Relaxed structures from a DFT study of Pt on Zn's site in ZnInGaO4 (R3m)

They can include metastable forms and reference structures, such as a clean host or a free molecule. Learned potentials proposed many of the starting structures, and made any amorphous part.

A periodic cell (Ga9In9O36PtZn8, charge +2, atomic moments summing to 1.8 μB), relaxed in r2SCAN:
63
Lattice="-4.966 -8.6013 0 4.966 -8.6013 0 -1.6553 -4.7785 8.5883" pbc="T T T"
Pt -4.94 -8.616 0.158
O -0.026 -15.214 0.518
O -3.22 -9.607 0.529
O 3.231 -9.572 0.519
O 1.641 -6.682 0.54
O -1.654 -12.413 0.561
O 1.638 -12.415 0.562
O -0.01 -9.566 0.561
O -1.651 -6.694 0.563
O 0.005 -3.825 0.564
O 0.014 -17.211 2.218
O -1.653 -14.334 2.471
O 1.647 -14.336 2.469
Ga -1.65 -12.42 2.528
Ga 1.652 -12.422 2.54
O -3.316 -11.469 2.512
O 0.008 -11.472 2.526
O 3.307 -11.461 2.468
Ga -0.001 -9.563 2.528
O -1.656 -8.595 2.515
O 1.655 -8.603 2.471
Ga -1.65 -6.68 2.54
Ga 1.65 -6.686 2.513
O 0 -5.733 2.517
Ga -0.006 -3.831 2.541
Ga -0.006 -15.229 2.575
Ga -3.247 -9.592 2.594
Ga 3.252 -9.583 2.577
O -1.603 -18.127 4.462
O 0 -15.355 4.461
O -3.295 -15.301 4.453
O -5.004 -12.429 4.498
O -1.662 -12.433 4.467
O 1.698 -12.45 4.5
O -3.365 -9.525 4.478
O 0.004 -9.547 4.467
O -1.672 -6.654 4.497
In -1.666 -14.34 5.532
In -3.317 -11.472 5.539
In -0.005 -11.465 5.521
In -1.654 -8.593 5.54
In 1.652 -8.59 5.534
In 0.024 -5.75 5.524
In -0.004 -17.201 5.644
In 1.637 -14.35 5.562
In 3.313 -11.447 5.563
O -1.672 -16.237 6.613
O -3.321 -13.379 6.597
O -0.007 -13.385 6.588
O -4.97 -10.526 6.631
O -1.669 -10.505 6.585
O 1.657 -10.504 6.588
O -3.302 -7.636 6.632
O -0.005 -7.636 6.598
O -1.645 -4.787 6.751
Zn -3.232 -13.338 8.538
Zn -0.089 -13.338 8.542
Zn 1.576 -10.459 8.543
Zn 0.002 -7.733 8.54
Zn -1.662 -16.246 8.576
Zn -4.903 -10.472 8.585
Zn -1.666 -10.506 8.551
Zn -3.314 -7.72 8.586

A periodic cell (Ga9In9O36PtZn8, charge +4), relaxed in r2SCAN:
63
Lattice="-4.966 -8.6013 0 4.966 -8.6013 0 -1.6553 -4.7785 8.5883" pbc="T T T"
Zn -3.194 -5.669 0.015
Zn -1.638 -2.984 0.013
Pt -4.919 -8.615 0.171
O -0.056 -15.359 0.418
O -3.315 -9.561 0.436
O 3.365 -9.474 0.424
O 0.001 -9.56 0.548
O 1.651 -6.675 0.536
O -1.645 -12.408 0.551
O 1.643 -12.4 0.557
O -1.622 -6.693 0.554
O 0.034 -3.831 0.557
O 0.04 -17.207 2.24
O 1.621 -14.354 2.367
O -1.605 -14.344 2.396
O 3.325 -11.414 2.376
O -1.677 -8.611 2.434
O 1.702 -8.62 2.385
Ga -1.636 -12.414 2.534
Ga 1.659 -12.411 2.534
O 0.016 -11.464 2.528
O -3.298 -11.427 2.452
Ga 0.013 -9.558 2.528
Ga -1.642 -6.682 2.534
Ga 1.67 -6.684 2.509
O 0.012 -5.726 2.532
Ga 0.016 -3.817 2.539
Ga 0.002 -15.236 2.664
Ga -3.238 -9.586 2.702
Ga 3.278 -9.568 2.655
O -3.253 -15.313 4.43
O -1.585 -18.119 4.502
O 0.013 -15.353 4.509
O 1.737 -12.462 4.48
O -5 -12.401 4.489
O -1.671 -12.446 4.46
O -3.359 -9.515 4.546
O 0.019 -9.511 4.451
O -1.685 -6.654 4.483
In 0.006 -11.459 5.485
In 0.049 -5.752 5.458
In -1.661 -14.335 5.567
In 1.642 -14.346 5.582
In -3.305 -11.475 5.58
In 3.323 -11.433 5.577
In -1.638 -8.582 5.578
In 1.664 -8.58 5.559
In 0.004 -17.194 5.716
O -1.672 -16.227 6.632
O -3.336 -13.39 6.604
O 0.011 -13.365 6.596
O -1.64 -10.507 6.583
O 1.658 -10.509 6.593
O 0.008 -7.602 6.599
O -4.971 -10.537 6.671
O -3.281 -7.612 6.67
O -1.624 -4.786 6.793
Zn -3.197 -13.322 8.532
Zn -0.109 -13.309 8.534
Zn -1.648 -10.505 8.538
Zn 1.549 -10.439 8.532
Zn 0.018 -7.759 8.526
Zn -1.653 -16.238 8.583

A periodic cell (Ga9In9O36PtZn8), relaxed in r2SCAN:
63
Lattice="-4.966 -8.6013 0 4.966 -8.6013 0 -1.6553 -4.7785 8.5883" pbc="T T T"
Zn -0.005 -11.467 0.01
Pt 4.559 -8.364 0.159
O 0.202 -15.051 0.533
O -1.658 -12.457 0.546
O 1.671 -12.434 0.55
O 3.206 -9.852 0.534
O 0.026 -9.54 0.546
O 1.661 -6.693 0.539
O -3.086 -9.687 0.598
O -1.597 -6.695 0.569
O 0.033 -3.873 0.569
O -0.117 -17.135 2.211
Ga -3.286 -9.571 2.444
Ga 0.038 -15.2 2.522
O -1.643 -14.341 2.486
Ga -1.66 -12.425 2.496
Ga 1.655 -12.424 2.517
O 0.001 -11.469 2.459
Ga -0.001 -9.552 2.496
Ga 3.251 -9.635 2.522
O 1.667 -8.609 2.484
Ga -1.616 -6.668 2.545
Ga 1.674 -6.7 2.516
O 0.033 -5.753 2.512
Ga 0.001 -3.867 2.545
O 1.71 -14.317 2.586
O -3.333 -11.508 2.601
O 3.322 -11.525 2.587
O -1.632 -8.561 2.6
O -1.637 -18.132 4.442
O -0.014 -15.321 4.441
O -3.403 -9.503 4.368
O -3.319 -15.287 4.478
O -5.017 -12.475 4.518
O -1.637 -12.432 4.453
O 1.616 -12.402 4.478
O 0.016 -9.57 4.453
O -1.637 -6.62 4.518
In -3.325 -11.464 5.43
In -1.667 -8.589 5.431
In -1.679 -14.333 5.531
In 1.622 -14.323 5.525
In 3.283 -11.448 5.525
In 1.64 -8.582 5.532
In -0.024 -17.187 5.561
In -0.017 -11.46 5.556
In -0.028 -5.718 5.659
O -4.945 -10.501 6.54
O -1.706 -10.482 6.547
O -3.309 -7.669 6.541
O -1.67 -16.238 6.615
O -0.038 -13.388 6.587
O -3.316 -13.343 6.59
O 1.644 -10.475 6.586
O -0.034 -7.658 6.591
O -1.809 -4.691 6.7
Zn -4.78 -10.464 8.478
Zn -1.613 -10.538 8.53
Zn -3.261 -7.831 8.479
Zn -3.283 -13.367 8.551
Zn 0.048 -13.387 8.556
Zn 1.685 -10.552 8.554
Zn 0.001 -7.677 8.551

A periodic cell (Ga9In9O36PtZn8, charge +1, atomic moments summing to 0.9 μB), relaxed in r2SCAN:
63
Lattice="-4.966 -8.6013 0 4.966 -8.6013 0 -1.6553 -4.7785 8.5883" pbc="T T T"
Zn 0.002 -11.471 0.002
Pt 4.733 -8.461 0.178
O 0.165 -15.083 0.526
O 3.221 -9.804 0.527
O 1.708 -6.72 0.535
O -1.67 -12.4 0.555
O 1.654 -12.422 0.573
O -3.3 -9.567 0.558
O -0.029 -9.558 0.555
O -1.604 -6.687 0.572
O 0.023 -3.871 0.573
O -0.107 -17.137 2.232
O -1.636 -14.325 2.465
Ga -1.655 -12.409 2.517
Ga 1.659 -12.426 2.545
O -3.325 -11.468 2.531
O 0.008 -11.473 2.503
Ga -3.307 -9.56 2.513
Ga -0.013 -9.564 2.516
Ga 3.241 -9.638 2.549
O -1.664 -8.589 2.527
O 1.656 -8.623 2.462
Ga -1.618 -6.678 2.548
Ga 1.686 -6.707 2.52
O 0.042 -5.759 2.506
Ga 0.009 -3.862 2.549
Ga 0.035 -15.188 2.55
O 1.706 -14.322 2.569
O 3.325 -11.519 2.573
O -3.387 -9.513 4.416
O -1.632 -18.133 4.455
O -3.297 -15.3 4.47
O -0.009 -15.325 4.456
O -4.992 -12.463 4.513
O -1.658 -12.43 4.465
O 1.645 -12.42 4.507
O 0.002 -9.552 4.463
O -1.637 -6.648 4.512
In -1.672 -14.334 5.548
In 1.635 -14.336 5.547
In -3.319 -11.467 5.498
In 3.301 -11.451 5.544
In -1.661 -8.594 5.498
In 1.644 -8.587 5.547
In -0.018 -17.191 5.587
In -0.01 -11.463 5.552
In -0.001 -5.735 5.606
O -1.666 -16.241 6.62
O -3.322 -13.365 6.611
O -0.022 -13.391 6.604
O -4.95 -10.507 6.575
O -1.683 -10.495 6.578
O 1.654 -10.487 6.601
O -3.307 -7.662 6.576
O -0.018 -7.643 6.611
O -1.749 -4.724 6.729
Zn -4.799 -10.448 8.516
Zn -3.282 -7.823 8.517
Zn -3.295 -19.077 8.565
Zn -3.305 -13.354 8.567
Zn -0.022 -13.413 8.569
Zn -1.598 -10.547 8.555
Zn -0.02 -7.666 8.567

A periodic cell (Ga9In9O36PtZn8, charge +3, atomic moments summing to 0.9 μB), relaxed in r2SCAN:
63
Lattice="-4.966 -8.6013 0 4.966 -8.6013 0 -1.6553 -4.7785 8.5883" pbc="T T T"
Pt 4.877 -8.651 0.185
O 3.235 -9.614 0.433
O 0.115 -15.34 0.488
O -1.654 -12.4 0.547
O -3.298 -9.42 0.5
O 1.663 -6.695 0.535
O 1.622 -12.441 0.569
O -0.036 -9.564 0.561
O -1.6 -6.675 0.57
O 0.013 -3.815 0.555
O -0.059 -17.24 2.241
O -1.606 -14.347 2.382
O 3.302 -11.457 2.43
O -3.31 -11.419 2.427
O 1.668 -8.622 2.414
O 1.654 -14.349 2.471
Ga -1.643 -12.412 2.515
Ga 1.648 -12.431 2.548
O 0.013 -11.465 2.53
Ga -0.005 -9.559 2.542
O -1.663 -8.591 2.502
Ga -1.626 -6.671 2.547
Ga 1.671 -6.694 2.51
O 0.028 -5.721 2.522
Ga 0.004 -3.817 2.535
Ga 0.017 -15.252 2.607
Ga -3.264 -9.557 2.626
Ga 3.225 -9.607 2.647
O -3.274 -15.317 4.44
O -1.684 -12.443 4.441
O -1.629 -18.143 4.506
O -0.011 -15.365 4.472
O 1.703 -12.451 4.502
O -5.006 -12.411 4.489
O -3.375 -9.519 4.49
O 0.015 -9.529 4.478
O -1.665 -6.648 4.501
In -1.675 -14.34 5.541
In -3.316 -11.468 5.546
In -0.005 -11.465 5.511
In 0.03 -5.744 5.503
In 1.622 -14.359 5.555
In 3.307 -11.455 5.594
In -1.652 -8.584 5.556
In 1.647 -8.588 5.589
In -0.016 -17.208 5.662
O -1.671 -16.229 6.627
O -3.334 -13.377 6.593
O -0.021 -13.383 6.583
O -4.967 -10.535 6.638
O -1.661 -10.505 6.577
O 1.656 -10.518 6.625
O -3.31 -7.642 6.628
O -0.007 -7.602 6.623
O -1.7 -4.807 6.786
Zn -3.216 -13.3 8.526
Zn -0.134 -13.333 8.527
Zn -1.62 -10.493 8.543
Zn -1.654 -16.241 8.582
Zn -4.834 -10.476 8.575
Zn 1.601 -10.462 8.575
Zn -3.328 -7.8 8.564
Zn 0.002 -7.689 8.568

A periodic cell (Ga9In9O36PtZn8, charge +1, atomic moments summing to 0.9 μB), relaxed in r2SCAN:
63
Lattice="-4.966 -8.6013 0 4.966 -8.6013 0 -1.6553 -4.7785 8.5883" pbc="T T T"
Zn 1.612 -14.336 0.008
Zn 3.292 -11.435 0.009
Pt -4.799 -8.678 0.168
O -0.149 -15.203 0.54
O 1.639 -12.415 0.537
O -3.071 -9.71 0.539
O 3.176 -9.476 0.541
O 1.585 -6.653 0.545
O -1.648 -12.434 0.56
O 0.011 -9.562 0.558
O -1.691 -6.69 0.554
O -0.02 -3.803 0.554
O 0.087 -17.245 2.221
Ga -0.032 -15.248 2.525
O -1.69 -14.335 2.539
O 1.626 -14.335 2.454
Ga -1.652 -12.432 2.516
Ga 1.652 -12.422 2.511
O -3.317 -11.498 2.537
O 0.006 -11.473 2.517
O 3.298 -11.445 2.453
Ga 0.009 -9.559 2.516
Ga 3.265 -9.552 2.523
O -1.635 -8.586 2.533
O 1.641 -8.577 2.537
Ga -1.675 -6.68 2.529
Ga 1.616 -6.67 2.512
O -0.035 -5.719 2.514
Ga -0.02 -3.818 2.529
Ga -3.208 -9.62 2.57
O -1.588 -18.13 4.433
O 0.009 -15.363 4.435
O -3.324 -15.285 4.46
O 1.704 -12.454 4.48
O -5.004 -12.422 4.486
O -1.65 -12.419 4.462
O -0.004 -9.565 4.461
O -3.348 -9.537 4.472
O -1.679 -6.661 4.486
In -1.658 -14.342 5.491
In -3.316 -11.473 5.529
In -0.002 -11.468 5.506
In -1.656 -8.596 5.53
In 1.659 -8.597 5.489
In 0.017 -5.746 5.535
In 0 -17.202 5.626
In 1.654 -14.345 5.568
In 3.317 -11.462 5.565
O -1.675 -16.236 6.59
O -3.297 -13.375 6.578
O -0.008 -13.384 6.564
O -4.974 -10.522 6.627
O -1.67 -10.506 6.587
O 1.653 -10.502 6.562
O 0.002 -7.662 6.576
O -3.306 -7.634 6.628
O -1.589 -4.812 6.715
Zn -3.218 -13.334 8.521
Zn -0.083 -13.308 8.524
Zn 1.541 -10.476 8.52
Zn 0.002 -7.762 8.518
Zn -1.669 -16.243 8.56
Zn -1.724 -10.481 8.554

A periodic cell (Ga25In25O100PtZn24, charge +2, atomic moments summing to 1.8 μB), relaxed in r2SCAN:
175
Lattice="-8.2766 -4.7785 8.5883 0 9.557 8.5883 -8.2766 4.7785 -8.5883" pbc="T T T"
Pt -8.259 4.764 -8.427
O -8.266 4.771 -6.368
Ga -9.991 3.789 -6.004
Ga -6.555 3.785 -5.998
Ga -8.276 6.756 -6.005
O -9.879 3.852 -4.119
O -6.671 3.852 -4.113
O -8.276 6.629 -4.12
In -13.237 1.915 -3.052
In -3.314 1.913 -3.051
In -8.277 10.506 -3.051
In -9.925 1.905 -3.019
In -6.628 1.905 -3.021
In -11.589 4.788 -3.023
In -4.964 4.788 -3.021
In -9.942 7.642 -3.023
In -6.613 7.643 -3.019
In -8.277 4.778 -2.934
O -11.576 2.875 -1.983
O -8.277 2.857 -1.956
O -4.977 2.873 -1.983
O -9.94 5.739 -1.958
O -6.613 5.739 -1.956
O -8.278 8.587 -1.983
Zn -13.132 0.03 -0.045
Zn -3.418 0.037 -0.036
Zn -14.821 2.936 -0.029
Zn -11.568 2.878 -0.006
Zn -8.277 2.861 0.021
Zn -4.991 2.882 -0.006
Zn -1.739 2.94 -0.035
Zn -9.938 5.738 0.019
Zn -6.616 5.738 0.021
Zn -8.277 8.579 -0.006
Zn -9.954 11.367 -0.029
Zn -6.592 11.358 -0.044
O -13.241 1.905 0.55
O -8.271 10.515 0.549
O -9.937 1.902 0.559
O -6.619 1.902 0.559
O -3.316 1.915 0.552
O -11.598 4.78 0.558
O -8.278 4.779 0.553
O -4.956 4.781 0.559
O -9.938 7.655 0.558
O -6.615 7.655 0.559
Ga -11.568 -0.965 2.533
Ga -8.275 -0.957 2.533
Ga -4.982 -0.964 2.533
O -13.237 -0.009 2.486
O -9.928 -0.002 2.516
O -6.622 -0.002 2.516
O -3.313 -0.006 2.481
Ga -13.236 1.912 2.529
Ga -9.931 1.911 2.53
Ga -6.622 1.911 2.53
Ga -3.317 1.915 2.529
O -14.903 2.87 2.467
O -11.591 2.864 2.502
O -8.277 2.866 2.503
O -4.963 2.866 2.505
O -1.65 2.871 2.481
Ga -14.897 4.796 2.532
Ga -11.587 4.778 2.528
Ga -8.276 4.778 2.529
Ga -4.965 4.779 2.53
Ga -1.655 4.796 2.533
O -13.242 5.735 2.516
O -9.932 5.735 2.502
O -6.62 5.735 2.503
O -3.309 5.736 2.516
Ga -13.243 7.646 2.531
Ga -9.931 7.646 2.528
Ga -6.62 7.646 2.53
Ga -3.309 7.645 2.533
O -11.588 8.601 2.516
O -8.276 8.606 2.502
O -4.963 8.599 2.516
Ga -11.602 10.503 2.532
Ga -8.274 10.507 2.529
Ga -4.948 10.501 2.532
O -9.937 11.471 2.466
O -6.611 11.469 2.485
O -11.6 -0.95 4.48
O -8.276 -0.944 4.486
O -4.954 -0.95 4.48
O -13.259 1.905 4.469
O -9.938 1.918 4.477
O -6.618 1.916 4.477
O -3.298 1.904 4.469
O -14.901 4.76 4.477
O -11.584 4.772 4.475
O -8.278 4.779 4.476
O -4.969 4.773 4.477
O -1.655 4.764 4.48
O -13.229 7.638 4.483
O -9.924 7.646 4.475
O -6.63 7.647 4.477
O -3.32 7.639 4.486
O -11.573 10.524 4.477
O -8.279 10.53 4.469
O -4.977 10.521 4.48
In -9.935 0.014 5.545
In -6.619 0.015 5.548
In -8.276 2.871 5.549
In -13.231 5.721 5.542
In -9.929 5.732 5.55
In -6.625 5.731 5.549
In -3.323 5.724 5.548
In -14.871 8.586 5.544
In -11.57 8.597 5.542
In -4.98 8.596 5.544
In -8.278 -2.838 5.555
In -11.588 2.869 5.553
In -4.969 2.869 5.553
In -8.279 8.601 5.553
In -1.682 8.587 5.555
O -9.939 -1.908 6.608
O -6.615 -1.91 6.61
O -11.588 0.959 6.616
O -8.279 0.958 6.612
O -4.966 0.959 6.616
O -13.241 3.822 6.617
O -9.932 3.823 6.613
O -6.623 3.824 6.614
O -3.313 3.821 6.616
O -14.897 6.682 6.601
O -11.587 6.69 6.609
O -8.277 6.69 6.613
O -4.969 6.69 6.611
O -1.654 6.683 6.61
O -13.235 9.56 6.601
O -9.931 9.556 6.617
O -6.625 9.556 6.616
O -3.317 9.561 6.607
Zn -11.591 0.975 8.585
Zn -8.277 0.988 8.573
Zn -4.963 0.975 8.584
Zn -13.226 3.807 8.585
Zn -9.925 3.826 8.579
Zn -6.628 3.826 8.578
Zn -3.326 3.81 8.584
Zn -11.556 6.672 8.571
Zn -8.276 6.682 8.579
Zn -4.995 6.673 8.573
Zn -9.911 9.551 8.585
Zn -6.64 9.551 8.585
O -8.288 -2.785 9.107
O -14.809 8.552 9.104
O -1.736 8.57 9.107
O -9.924 0.023 9.152
O -6.63 0.024 9.151
O -11.574 2.873 9.156
O -8.276 2.88 9.162
O -4.978 2.874 9.156
O -13.215 5.729 9.152
O -9.921 5.727 9.16
O -6.632 5.727 9.162
O -3.337 5.729 9.151
O -11.569 8.581 9.152
O -8.276 8.587 9.156
O -4.983 8.582 9.152
O -8.276 0.972 11.128
Ga -8.276 2.88 11.126
O -9.931 3.822 11.125
O -6.62 3.822 11.13
Ga -9.919 5.727 11.127
Ga -6.632 5.728 11.126
O -11.57 6.68 11.128
O -8.276 6.69 11.125
O -4.98 6.681 11.129
O -8.279 2.899 13.104
O -9.901 5.716 13.106
O -6.651 5.72 13.104
O -8.269 4.773 15.345

A periodic cell (Ga25In25O100PtZn24, charge +4), relaxed in r2SCAN:
175
Lattice="-8.2766 -4.7785 8.5883 0 9.557 8.5883 -8.2766 4.7785 -8.5883" pbc="T T T"
Pt -8.245 4.733 -8.437
O -8.256 4.753 -6.36
Ga -9.987 3.804 -5.906
Ga -6.559 3.792 -5.897
Ga -8.285 6.731 -5.907
O -9.872 3.861 -4.06
O -6.679 3.859 -4.052
O -8.278 6.615 -4.061
In -13.233 1.919 -3.076
In -3.323 1.917 -3.083
In -8.28 10.499 -3.077
In -9.927 1.901 -2.979
In -6.631 1.899 -2.983
In -11.598 4.793 -2.975
In -4.958 4.795 -2.98
In -9.949 7.647 -2.976
In -6.609 7.646 -2.976
In -8.277 4.779 -2.839
O -11.592 2.865 -1.971
O -4.963 2.865 -1.974
O -8.278 8.607 -1.973
O -8.277 2.84 -1.922
O -9.956 5.748 -1.921
O -6.598 5.749 -1.921
Zn -13.07 0.056 -0.087
Zn -3.474 0.072 -0.073
Zn -1.791 2.959 -0.067
Zn -9.967 11.335 -0.054
Zn -6.58 11.306 -0.084
Zn -11.562 2.885 0.005
Zn -5.007 2.893 -0.003
Zn -14.793 2.954 -0.049
Zn -8.279 8.58 0.003
Zn -8.279 2.856 0.057
Zn -9.946 5.746 0.058
Zn -6.611 5.748 0.058
O -13.253 1.898 0.536
O -9.945 1.883 0.549
O -6.609 1.884 0.55
O -3.321 1.914 0.542
O -8.276 4.778 0.543
O -8.273 10.544 0.534
O -11.617 4.779 0.551
O -4.939 4.78 0.552
O -9.947 7.675 0.551
O -6.608 7.676 0.55
O -13.27 -0.029 2.421
O -3.285 -0.02 2.433
O -14.954 2.833 2.386
O -1.62 2.842 2.425
O -9.937 11.53 2.386
O -6.612 11.516 2.414
Ga -11.573 -0.97 2.531
Ga -8.276 -0.96 2.527
Ga -4.98 -0.968 2.536
O -9.934 -0.011 2.499
O -6.617 -0.01 2.497
Ga -13.25 1.904 2.529
Ga -9.936 1.906 2.524
Ga -6.619 1.906 2.528
Ga -3.312 1.91 2.54
O -11.607 2.853 2.479
O -8.277 2.86 2.47
O -4.953 2.858 2.49
Ga -14.909 4.789 2.527
Ga -11.593 4.777 2.521
Ga -8.277 4.78 2.523
Ga -4.961 4.779 2.526
Ga -1.65 4.79 2.532
O -13.257 5.728 2.5
O -9.937 5.738 2.469
O -6.616 5.739 2.471
O -3.298 5.73 2.499
Ga -13.245 7.645 2.519
Ga -3.307 7.645 2.521
Ga -9.933 7.654 2.519
Ga -6.62 7.655 2.52
O -11.592 8.615 2.5
O -8.277 8.631 2.48
O -4.959 8.612 2.5
Ga -11.606 10.514 2.526
Ga -8.275 10.528 2.525
Ga -4.947 10.51 2.526
O -11.622 -0.932 4.47
O -8.275 -0.935 4.474
O -4.936 -0.933 4.476
O -13.284 1.896 4.457
O -9.938 1.921 4.459
O -6.621 1.918 4.464
O -3.281 1.895 4.469
O -14.902 4.724 4.46
O -1.659 4.736 4.472
O -11.579 4.768 4.456
O -8.278 4.778 4.456
O -4.973 4.773 4.462
O -13.22 7.63 4.464
O -9.919 7.643 4.455
O -6.635 7.646 4.456
O -3.332 7.63 4.469
O -11.545 10.542 4.46
O -5.007 10.534 4.465
O -8.283 10.561 4.454
In -8.277 -2.823 5.527
In -9.934 0.022 5.527
In -6.622 0.022 5.539
In -11.584 2.87 5.535
In -8.278 2.876 5.542
In -4.975 2.872 5.541
In -13.223 5.715 5.513
In -9.926 5.73 5.54
In -6.63 5.731 5.539
In -3.332 5.72 5.533
In -14.853 8.573 5.509
In -11.562 8.592 5.511
In -8.278 8.598 5.529
In -4.99 8.591 5.519
In -1.698 8.574 5.519
O -9.943 -1.909 6.592
O -6.621 -1.912 6.605
O -11.575 0.968 6.613
O -8.281 0.96 6.598
O -4.982 0.968 6.619
O -13.226 3.829 6.61
O -9.934 3.824 6.598
O -6.626 3.826 6.6
O -3.33 3.829 6.617
O -14.892 6.674 6.577
O -11.586 6.689 6.588
O -8.278 6.692 6.597
O -4.974 6.692 6.594
O -1.659 6.686 6.599
O -9.929 9.54 6.609
O -6.628 9.541 6.61
O -13.224 9.559 6.575
O -3.326 9.563 6.585
Zn -11.544 6.664 8.543
Zn -5.011 6.669 8.549
Zn -11.583 0.987 8.58
Zn -8.281 1.002 8.552
Zn -4.975 0.985 8.585
Zn -13.209 3.805 8.577
Zn -9.92 3.828 8.557
Zn -6.634 3.828 8.556
Zn -3.343 3.812 8.583
Zn -8.277 6.673 8.555
Zn -9.899 9.538 8.575
Zn -6.651 9.539 8.577
O -8.349 -2.939 8.991
O -14.861 8.614 8.974
O -1.677 8.699 8.994
O -9.912 0.004 9.142
O -6.65 0.011 9.142
O -11.562 2.876 9.149
O -13.21 5.744 9.139
O -3.343 5.751 9.14
O -11.572 8.573 9.137
O -8.274 8.574 9.144
O -4.973 8.58 9.139
O -8.277 2.879 9.156
O -4.992 2.88 9.151
O -9.92 5.729 9.151
O -6.635 5.728 9.154
O -8.28 0.974 11.132
Ga -8.277 2.882 11.118
O -9.93 3.825 11.134
O -6.624 3.824 11.141
Ga -9.917 5.725 11.119
Ga -6.636 5.726 11.12
O -11.566 6.679 11.133
O -8.277 6.688 11.13
O -4.988 6.683 11.13
O -8.279 2.9 13.108
O -9.896 5.713 13.112
O -6.655 5.718 13.11
O -8.258 4.751 15.367

A periodic cell (Ga25In25O100PtZn24), relaxed in r2SCAN:
175
Lattice="-8.2766 -4.7785 8.5883 0 9.557 8.5883 -8.2766 4.7785 -8.5883" pbc="T T T"
O -8.402 4.851 -6.357
Ga -6.581 3.799 -6.11
Ga -9.99 3.737 -6.049
Ga -8.232 6.782 -6.048
O -6.696 3.865 -4.184
O -9.902 3.828 -4.128
O -8.266 6.66 -4.128
In -6.635 1.91 -3.079
In -4.972 4.789 -3.079
In -13.246 1.913 -3.05
In -9.933 1.899 -3.039
In -3.322 1.917 -3.022
In -11.581 4.779 -3.04
In -8.282 4.781 -2.992
In -9.931 7.639 -3.041
In -6.612 7.651 -3.038
In -8.281 10.514 -3.05
O -11.575 2.875 -1.982
O -8.272 2.864 -1.98
O -5.007 2.89 -2.009
O -9.934 5.735 -1.967
O -6.617 5.73 -1.98
O -8.278 8.585 -1.982
Zn -14.714 2.966 -0.067
Zn -9.927 11.258 -0.067
Zn -13.22 0.015 0.009
Zn -9.913 0.005 0.008
Zn -3.272 -0.001 0.001
Zn -1.637 2.833 0.001
Zn -11.539 2.879 -0.006
Zn -8.257 2.862 -0.007
Zn -4.971 2.869 -0.029
Zn -9.926 5.729 0.007
Zn -6.609 5.718 -0.007
Zn -13.217 5.766 0.001
Zn -11.603 8.562 0.001
Zn -8.264 8.552 -0.006
Zn -4.962 8.58 0.008
Zn -6.624 11.44 0.01
Pt -0.391 0.225 0.181
O -13.18 1.925 0.58
O -9.908 1.917 0.568
O -6.611 1.909 0.562
O -3.334 1.924 0.56
O -11.583 4.785 0.572
O -8.27 4.774 0.559
O -4.959 4.77 0.562
O -9.936 7.637 0.571
O -6.615 7.62 0.568
O -8.258 10.451 0.579
Ga -8.273 -0.952 2.536
Ga -4.97 -0.961 2.522
Ga -11.577 -0.947 2.534
O -9.919 0.01 2.528
O -6.617 0.003 2.522
O -3.305 -0.013 2.488
Ga -13.207 1.933 2.548
Ga -9.916 1.915 2.542
Ga -6.612 1.912 2.531
Ga -3.302 1.905 2.522
O -11.555 2.884 2.531
O -8.263 2.868 2.522
O -4.958 2.862 2.527
O -1.642 2.868 2.489
Ga -14.879 4.812 2.542
Ga -11.577 4.785 2.549
Ga -8.27 4.774 2.538
Ga -4.963 4.769 2.531
Ga -1.653 4.784 2.522
O -13.221 5.749 2.546
O -9.921 5.727 2.523
O -6.616 5.72 2.522
O -3.312 5.728 2.523
Ga -9.933 7.633 2.549
Ga -6.617 7.629 2.541
Ga -3.312 7.64 2.536
O -11.59 8.574 2.546
O -8.276 8.564 2.531
O -4.969 8.584 2.528
Ga -11.607 10.478 2.542
Ga -8.278 10.47 2.548
Ga -4.969 10.498 2.534
O -13.21 0.039 2.591
O -14.84 2.912 2.586
Ga -13.252 7.65 2.568
O -9.942 11.395 2.586
O -6.639 11.419 2.591
O -11.579 -0.959 4.49
O -8.279 -0.942 4.489
O -4.95 -0.949 4.471
O -13.224 1.936 4.504
O -9.926 1.924 4.498
O -6.618 1.918 4.487
O -3.298 1.903 4.471
O -14.899 4.802 4.499
O -11.589 4.788 4.505
O -8.28 4.78 4.495
O -4.971 4.771 4.487
O -1.654 4.761 4.471
O -9.942 7.64 4.505
O -6.63 7.632 4.497
O -3.324 7.64 4.489
O -13.278 7.665 4.523
O -11.609 10.501 4.499
O -8.29 10.484 4.503
O -4.96 10.506 4.49
In -6.615 0.014 5.54
In -3.321 5.72 5.54
In -8.301 -2.838 5.57
In -9.936 0.017 5.566
In -11.584 2.877 5.583
In -8.274 2.873 5.571
In -4.96 2.863 5.556
In -13.249 5.748 5.579
In -9.937 5.736 5.577
In -6.626 5.727 5.571
In -11.603 8.599 5.579
In -8.284 8.592 5.582
In -4.984 8.595 5.566
In -1.694 8.607 5.57
In -14.935 8.622 5.665
O -9.95 -1.886 6.624
O -6.598 -1.889 6.584
O -11.596 0.956 6.62
O -8.267 0.959 6.626
O -4.955 0.955 6.618
O -13.25 3.833 6.63
O -9.931 3.827 6.637
O -6.614 3.818 6.632
O -3.306 3.812 6.618
O -14.927 6.69 6.635
O -11.597 6.695 6.643
O -8.28 6.685 6.637
O -4.965 6.679 6.626
O -1.665 6.657 6.584
O -13.258 9.581 6.635
O -9.945 9.557 6.63
O -6.628 9.563 6.62
O -3.343 9.558 6.624
Zn -11.579 0.943 8.585
Zn -8.27 0.962 8.597
Zn -9.935 3.828 8.607
Zn -6.632 3.828 8.603
Zn -11.608 6.701 8.615
Zn -8.283 6.688 8.606
Zn -4.969 6.679 8.597
Zn -6.607 9.555 8.585
O -8.075 -2.631 9.14
O -1.758 8.307 9.14
O -9.92 -0.005 9.152
O -6.59 0.051 9.169
O -11.581 2.854 9.158
O -8.284 2.871 9.17
O -4.981 2.874 9.176
O -13.237 5.698 9.167
O -9.941 5.738 9.166
O -6.629 5.737 9.17
O -3.34 5.681 9.169
O -14.669 8.468 9.226
O -11.554 8.614 9.166
O -8.263 8.601 9.158
O -4.957 8.592 9.151
O -8.272 0.972 11.13
Ga -8.281 2.882 11.144
O -9.939 3.825 11.119
O -6.627 3.826 11.114
Ga -9.942 5.74 11.131
Ga -6.637 5.73 11.144
O -11.598 6.696 11.107
O -8.283 6.694 11.119
O -4.978 6.677 11.13
O -8.282 2.913 13.112
O -9.946 5.741 13.079
O -6.664 5.714 13.111
O -8.424 4.863 15.306
